Relaxed structures: NbCo2

Hydrostatic pressure was applied to NbCo2. The atoms and the lattice relaxed at each pressure.

NbCo2 (P63/mmc), at 5 GPa, relaxed in r2SCAN (VASP):
{"group": "P6_3/mmc", "cell": {"a": 4.689, "c": 15.3}, "sites": [["Co", "4f", "1/3", "2/3", 0.1258], ["Co", "6g", 0, 0.5, 0], ["Co", "6h", 0.1652, 0.3304, 0.25], ["Nb", "4e", 0, 0, 0.0923], ["Nb", "4f", "1/3", "2/3", 0.6559]]}

NbCo2 (P63/mmc), at 5 GPa, relaxed in PBEsol (GPAW):
{"group": "P6_3/mmc", "cell": {"a": 4.677, "c": 15.252}, "sites": [["Co", "4f", "1/3", "2/3", 0.1259], ["Co", "6g", 0, 0.5, 0], ["Co", "6h", 0.1648, 0.3296, 0.25], ["Nb", "4e", 0, 0, 0.0924], ["Nb", "4f", "1/3", "2/3", 0.6559]]}

NbCo2 (P63/mmc), at 10 GPa, relaxed in r2SCAN (VASP):
{"group": "P6_3/mmc", "cell": {"a": 4.662, "c": 15.21}, "sites": [["Co", "4f", "1/3", "2/3", 0.1258], ["Co", "6g", 0, 0.5, 0], ["Co", "6h", 0.1651, 0.3303, 0.25], ["Nb", "4e", 0, 0, 0.0923], ["Nb", "4f", "1/3", "2/3", 0.6559]]}

NbCo2 (P63/mmc), at 10 GPa, relaxed in PBEsol (GPAW):
{"group": "P6_3/mmc", "cell": {"a": 4.65, "c": 15.164}, "sites": [["Co", "4f", "1/3", "2/3", 0.1259], ["Co", "6g", 0, 0.5, 0], ["Co", "6h", 0.1647, 0.3295, 0.25], ["Nb", "4e", 0, 0, 0.0924], ["Nb", "4f", "1/3", "2/3", 0.6559]]}

NbCo2 (P63/mmc), at 20 GPa, relaxed in r2SCAN (VASP):
{"group": "P6_3/mmc", "cell": {"a": 4.614, "c": 15.049}, "sites": [["Co", "4f", "1/3", "2/3", 0.1258], ["Co", "6g", 0, 0.5, 0], ["Co", "6h", 0.165, 0.33, 0.25], ["Nb", "4e", 0, 0, 0.0924], ["Nb", "4f", "1/3", "2/3", 0.6559]]}

NbCo2 (P63/mmc), at 20 GPa, relaxed in PBEsol (GPAW):
{"group": "P6_3/mmc", "cell": {"a": 4.603, "c": 15.008}, "sites": [["Co", "4f", "1/3", "2/3", 0.1259], ["Co", "6g", 0, 0.5, 0], ["Co", "6h", 0.1646, 0.3292, 0.25], ["Nb", "4e", 0, 0, 0.0924], ["Nb", "4f", "1/3", "2/3", 0.6559]]}
